Relaxed structures: Mg2Sc6O

In Mg2Sc6O, one Mg atom in 8 was replaced by Ca or Mn. All runs used one cell of 36 atoms, in which the atoms and the lattice relaxed.

Mg2Sc6O (Fm-3m), relaxed in PBEsol:
{"group": "Fm-3m", "cell": {"a": 9.004}, "sites": [["Mg", "8c", 0.25, 0.25, 0.25], ["O", "4a", 0, 0, 0], ["Sc", "24e", 0, 0, 0.2449]]}

Ca substituting for Mg in Mg2Sc6O (Fm-3m), 1 in 8, relaxed in PBEsol:
{"group": "P-43m", "cell": {"a": 9.06}, "sites": [["Ca", "1a", 0, 0, 0], ["Mg", "1b", 0.5, 0.5, 0.5], ["Mg", "3c", 0, 0.5, 0.5], ["Mg", "3d", 0, 0, 0.5], ["O", "4e", 0.2548, 0.2548, 0.2548], ["Sc", "12i", 0.0083, 0.2542, 0.2542], ["Sc", "12i", 0.2521, 0.2521, 0.4966]]}

Ca substituting for Mg in Mg2Sc6O (Fm-3m), 1 in 8, relaxed in r2SCAN:
{"group": "P-43m", "cell": {"a": 9.164}, "sites": [["Ca", "1a", 0, 0, 0], ["Mg", "1b", 0.5, 0.5, 0.5], ["Mg", "3c", 0, 0.5, 0.5], ["Mg", "3d", 0, 0, 0.5], ["O", "4e", 0.2561, 0.2561, 0.2561], ["Sc", "12i", 0.0091, 0.2545, 0.2545], ["Sc", "12i", 0.2523, 0.2523, 0.4972]]}

Mn substituting for Mg in Mg2Sc6O (Fm-3m), 1 in 8, spin-polarized, relaxed in PBEsol:
{"group": "P-43m", "cell": {"a": 8.964}, "sites": [["Mg", "1b", 0.5, 0.5, 0.5], ["Mg", "3c", 0, 0.5, 0.5], ["Mg", "3d", 0, 0, 0.5], ["Mn", "1a", 0, 0, 0], ["O", "4e", 0.2511, 0.2511, 0.2511], ["Sc", "12i", 0.0044, 0.2426, 0.2426], ["Sc", "12i", 0.2486, 0.2486, 0.4957]]}

Mn substituting for Mg in Mg2Sc6O (Fm-3m), 1 in 8, spin-polarized, relaxed in r2SCAN (doubtful):
{"group": "P-43m", "cell": {"a": 9.069}, "sites": [["Mg", "1b", 0.5, 0.5, 0.5], ["Mg", "3c", 0, 0.5, 0.5], ["Mg", "3d", 0, 0, 0.5], ["Mn", "1a", 0, 0, 0], ["O", "4e", 0.252, 0.252, 0.252], ["Sc", "12i", 0.004, 0.2434, 0.2434], ["Sc", "12i", 0.2488, 0.2488, 0.4958]]}
